Computed properties of LiNi4Au2Cd (Pmmm)

LiNi4Au2Cd was derived from LiPt4Au2Cd (Pmmm; itself made from Pt2CdZn by substitution) by replacing Pt by Ni.

We optimised the atoms and lattice with plane-wave LDA in VASP, keeping the symmetry. For comparison we relaxed it with the machine-learned potential PET-OMat-S.

Computing times, on virtual CPUs of a shared server
Method | k-points | One run
LDA (VASP) | 14×7×5 | 2.3 min on 2 CPUs
PET-OMat-S | n/a | under 1 s on 1 CPU
One run is the wall time to compute the 8-atom cell from scratch, at fixed geometry with those k-points, plus any analysis of its bands, orbitals and charges, which differs between methods.

A machine-learned potential finds that this structure, once disturbed, distorts and gains at least 26 meV per atom. The density of states is a broadened average over interpolated bands, and can be 20% or more from the value at the Fermi level itself. The orbitals' densities at the program's own Fermi level add up to more than the LDA density of states. Two such values in three are over 10% too low, and some by half. The properties listed below are for a state with no moment on Ni.

The crystal is orthorhombic (Pmmm). Its primitive cell in POSCAR format:
LiNi4Au2Cd
1.0
-2.7547 0 0
0 -5.4001 0
0 0 6.961
Li Cd Ni Au
1 1 4 2
Direct
0 0.5 0.5
0 0 0.5
0.5 0.2613 0.255
0.5 0.2613 0.745
0.5 0.7387 0.255
0.5 0.7387 0.745
0 0 0
0 0.5 0

At 0 K, PET-OMat-S finds a vibration that is very soft or unstable. In LDA it is unstable against its elements.

Method | Formation energy (eV/atom) | Volume per atom (Å³) | Bulk modulus (GPa) | Density of states at E_F (states/eV per atom)
LDA | 0.081 | 12.94 | n/a | 0.90
PET-OMat-S | 0.089 | 13.96 | 114 | n/a

It has no band gap in LDA, and the states at the Fermi level are mainly Ni d.